Computed properties of Cd2Be2S3Se (R3m)

This crystal was modelled from Cd2Zn2S3Se (R3m; itself made from CdS by substitution) by replacing Zn by Be.

How was it computed?
Structure relaxed by r2SCAN in our DFT code. Also run on that structure: G0W0@PBE (VASP). Relaxed separately: PBEsol (our DFT code).

Computing times, on virtual CPUs of a shared AMD EPYC server
Method | k-points | One run
r2SCAN (our DFT code) | 7×7×7 | 77 s on 1 CPU
PBEsol (our DFT code) | 7×7×7 | 37 s on 1 CPU
HSE06 (our DFT code) | 4×4×4 | 54 s on 2 CPUs
DD-r2SCANH (our DFT code) | 4×4×4 | 83 s on 2 CPUs
G0W0@PBE (VASP) | 4×4×4 | not given
evGW0@r2SCAN (VASP) | 3×3×3 | not given
One run is the wall time to compute the 8-atom cell from scratch, at fixed geometry with those k-points, plus any analysis of its bands, orbitals and charges, which differs between methods. One run of DD-r2SCANH (our DFT code) leaves out the run for its permittivity.

The G0W0@PBE gap is rough, as its basis and k-mesh aren't fully converged. The formation energy's elemental references include the S8 molecule.

Where are the atoms?
The crystal is trigonal (R3m). Its primitive cell in extended XYZ format, in Å:
8
Lattice="-1.9096 3.3076 0 1.9096 3.3076 0 -1.9096 -1.1025 -12.9004" pbc="T T T"
S -1.91 3.308 -2.79
S -1.91 1.103 -8.398
S -1.91 3.308 -12.021
Be 0 2.205 -3.405
Be 0 4.41 -6.334
Se 0 2.205 -5.615
Cd -1.91 3.308 -0.28
Cd -1.91 3.308 -9.535

What does the calculation predict?
Property | Method and value
Band gap (eV) | r2SCAN gives 2.11, G0W0@PBE gives 2.64, PBEsol gives 1.60
Formation energy (eV/atom) | r2SCAN gives −0.843, PBEsol gives −0.694
Volume per atom (Å³) | r2SCAN gives 20.37, PBEsol gives 19.88
Mean static permittivity | r2SCAN gives 9.1, PBEsol gives 9.3
Bulk modulus (GPa) | PBEsol gives 69
Harmonic-mean electron mass (m_e) | r2SCAN gives 0.251, PBEsol gives 0.211

In r2SCAN the gap is direct; the valence edge is mainly S p; the conduction edge is mainly Cd s and S s. The self-consistent evGW0@r2SCAN in the program VASP gives a band gap of 2.92 eV.

What is known of its stability?
At 0 K, r2SCAN finds no imaginary vibration at the zone centre.